Crystal record: Cu2Ni3Sn2 (Cm)

The starting structure is that of Ni3Sn4 (C2/m), with 1/2 of the Sn replaced by Cu in one ordered arrangement.

Structure relaxed by r2SCAN in our DFT code. Also run on that structure: the hybrid HSE06 (our DFT code). Relaxed separately: PBEsol (our DFT code) and the machine-learned potential MACE-MPA-0.

Computing times, on virtual CPUs of a shared Intel Xeon server
Method | k-points | One run
r2SCAN (our DFT code) | 10×10×8 | 2.9 min on 16 CPUs
r2SCAN (VASP) | 10×10×8 | not given
PBEsol (our DFT code) | 10×10×8 | 82 s on 16 CPUs
r2SCAN (our DFT code, second run) | 10×10×8 | 6.1 min on 4 CPUs
HSE06 (our DFT code) | 10×10×8 | 31 min on 16 CPUs
HISS (our DFT code) | 10×10×8 | 34 min on 16 CPUs
MACE-MPA-0 | n/a | under 1 s on 1 CPU
One run is the wall time to compute the 7-atom cell from scratch, at fixed geometry with those k-points, plus any analysis of its bands, orbitals and charges, which differs between methods.

The properties listed below are for a state with no moment on Ni. HSE06 tends to make a metal's bands too wide and its moments too large, so a GGA is often nearer to measurement. The density of states is a broadened average over interpolated bands, and can be 20% or more from the value at the Fermi level itself.

The crystal is monoclinic (Cm). Its primitive cell in POSCAR format:
Cu2Ni3Sn2
1.0
5.8838 -1.9521 -0.3063
5.8838 1.9521 -0.3063
-1.5547 0 4.6731
Ni Cu Sn
3 2 2
Direct
0.9992 0.9992 0.0074
0.2079 0.2079 0.3373
0.786 0.786 0.6671
0.5716 0.5716 0.3195
0.8239 0.8239 0.1997
0.4343 0.4343 0.6539
0.1771 0.1771 0.815

Property | r2SCAN | HSE06 | PBEsol | MACE-MPA-0
Formation energy (eV/atom) | 0.106 | n/a | 0.039 | 0.039
Volume per atom (Å³) | 15.07 | n/a | 14.84 | 15.60
Bulk modulus (GPa) | n/a | n/a | n/a | 90
Density of states at E_F (states/eV per atom) | 0.61 | 0.44 | 0.64 | n/a

It has no band gap in r2SCAN. It has none in HSE06 or HISS either.

At 0 K, MACE-MPA-0 finds a vibration that is very soft or unstable. In r2SCAN it is unstable against its elements.